Relaxed structures: W2MoGe2Si4

One point defect at a time was put into W2MoGe2Si4: Si vacancy (next to 2 Ge, 3 Si and 5 W); Mo-on-Ge antisite (next to 3 Ge, 3 Mo, 2 Si and 2 W); Si-on-W antisite (next to 10 Si). The perfect cell has 27 atoms. Its lattice was held, and the atoms relaxed.

A neutral Si vacancy (next to 2 Ge, 3 Si and 5 W) in W2MoGe2Si4 (Cm), 27-atom cell, relaxed in PBEsol:
26
Lattice="-4.8482 1.6178 -3.9648 4.8482 1.6178 -3.9648 0 -9.7186 -0.0002" pbc="T T T"
Ge -1.531 -1.49 -6.561
Ge 1.531 -1.49 -6.561
Si -1.551 1.577 -6.582
Si 1.551 1.577 -6.582
Si 0 -6.539 -5.27
Ge -3.213 -3.295 -5.281
Ge 3.213 -3.295 -5.281
Ge 0 -3.248 -5.274
Si -3.182 0.061 -5.255
Si 3.182 0.061 -5.255
Mo -1.617 -4.926 -3.979
Mo 1.617 -4.926 -3.979
W -1.654 -8.077 -3.94
W 1.654 -8.077 -3.94
W -1.651 -1.598 -3.927
W 1.651 -1.598 -3.927
Si 0 0.008 -2.786
Si -3.234 -6.531 -2.674
Si 0 -6.531 -2.68
Si 3.234 -6.531 -2.674
Ge 0 -3.215 -2.643
Si -1.615 -8.118 -1.34
Si 1.615 -8.118 -1.34
W 0 -3.17 -0.064
Mo 0 -6.558 -0.018
W 0 0.004 -0.022

A neutral Mo-on-Ge antisite (next to 3 Ge, 3 Mo, 2 Si and 2 W) in W2MoGe2Si4 (Cm), 27-atom cell, relaxed in PBEsol:
27
Lattice="-4.8482 1.6178 -3.9648 4.8482 1.6178 -3.9648 0 -9.7186 -0.0002" pbc="T T T"
Mo 0 -3.348 -7.896
Ge -1.575 -1.595 -6.596
Ge 1.575 -1.595 -6.596
Si -3.235 -6.495 -5.283
Si 0 -6.477 -5.297
Si 3.235 -6.495 -5.283
Mo 0 -3.399 -5.265
Ge -3.224 -3.271 -5.28
Ge 3.224 -3.271 -5.28
Si -3.225 0.055 -5.268
Si 0 0.056 -5.273
Si 3.225 0.055 -5.268
W -1.616 -8.084 -3.962
W 1.616 -8.084 -3.962
Mo -1.61 -4.936 -3.985
Mo 1.61 -4.936 -3.985
W -1.615 -1.528 -3.945
W 1.615 -1.528 -3.945
Si -3.237 -6.562 -2.676
Si 3.237 -6.562 -2.676
Si 0 -6.54 -2.665
Ge 0 -3.174 -2.662
Si -3.235 0.028 -2.649
Si 0 0.026 -2.649
Si 3.235 0.028 -2.649
W 0 -3.122 -0.001
W 0 -0.01 -0.02

A neutral Si-on-W antisite (next to 10 Si) in W2MoGe2Si4 (Cm), 27-atom cell, relaxed in PBEsol:
27
Lattice="-4.8482 1.6178 -3.9648 4.8482 1.6178 -3.9648 0 -9.7186 -0.0002" pbc="T T T"
W 0 0.101 -7.898
Si 0 2.961 -7.882
Si 0 -6.469 -5.286
Si -3.232 -6.441 -5.275
Si 3.232 -6.441 -5.275
Ge 0 -3.276 -5.297
Si -3.18 0 -5.251
Si 3.18 0 -5.251
Si 0 0.03 -5.247
W -1.603 -8.089 -3.962
W 1.603 -8.089 -3.962
Mo -1.608 -4.897 -4.012
Mo 1.608 -4.897 -4.012
W -1.611 -1.553 -3.926
W 1.611 -1.553 -3.926
Si -3.238 -6.504 -2.724
Si 0 -6.485 -2.687
Si 3.238 -6.504 -2.724
Ge -3.227 -3.204 -2.652
Ge 3.227 -3.204 -2.652
Ge 0 -3.209 -2.648
Si -3.156 -0.012 -2.599
Si 0 0.021 -2.615
Si 3.156 -0.012 -2.599
Ge -1.643 -4.896 -1.346
Ge 1.643 -4.896 -1.346
Mo 0 -6.479 -0.036
